Relaxed structures: In5P2Sb3

In In5P2Sb3, every P atom was replaced by N or As. Each began in the structure of In5P2Sb3, and the atoms and the lattice relaxed within its symmetry.

In5N2Sb3 (Immm), unstable to distortion according to a learned potential, relaxed in PBEsol (VASP) (doubtful: the cells may differ in a second way, such as a distortion that only some of them made, so their differences needn't come from the stated change):
{"group": "Immm", "cell": {"a": 3.431, "b": 5.48, "c": 23.037}, "sites": [["In", "2a", 0, 0, 0], ["In", "4i", 0, 0, 0.1456], ["In", "4i", 0, 0, 0.3976], ["N", "4j", 0, 0.5, 0.4156], ["Sb", "2d", 0, 0.5, 0], ["Sb", "4j", 0, 0.5, 0.2097]]}

In5As2Sb3 (Immm), relaxed in PBEsol (VASP):
{"group": "Immm", "cell": {"a": 4.06, "b": 5.877, "c": 21.385}, "sites": [["As", "4j", 0, 0.5, 0.4052], ["In", "2a", 0, 0, 0], ["In", "4i", 0, 0, 0.1835], ["In", "4i", 0, 0, 0.3965], ["Sb", "2d", 0, 0.5, 0], ["Sb", "4j", 0, 0.5, 0.2079]]}

In5As2Sb3 (Immm), held on the lattice of In5P2Sb3, relaxed in r2SCAN (VASP):
{"group": "Immm", "cell": {"a": 3.999, "b": 5.839, "c": 21.603}, "sites": [["As", "4j", 0, 0.5, 0.4048], ["In", "2a", 0, 0, 0], ["In", "4i", 0, 0, 0.1835], ["In", "4i", 0, 0, 0.397], ["Sb", "2d", 0, 0.5, 0], ["Sb", "4j", 0, 0.5, 0.2067]]}

In5As2Sb3 (Immm), held on the lattice of In5P2Sb3, relaxed in PBEsol (VASP):
{"group": "Immm", "cell": {"a": 3.927, "b": 5.77, "c": 21.645}, "sites": [["As", "4j", 0, 0.5, 0.4058], ["In", "2a", 0, 0, 0], ["In", "4i", 0, 0, 0.1824], ["In", "4i", 0, 0, 0.3961], ["Sb", "2d", 0, 0.5, 0], ["Sb", "4j", 0, 0.5, 0.2093]]}
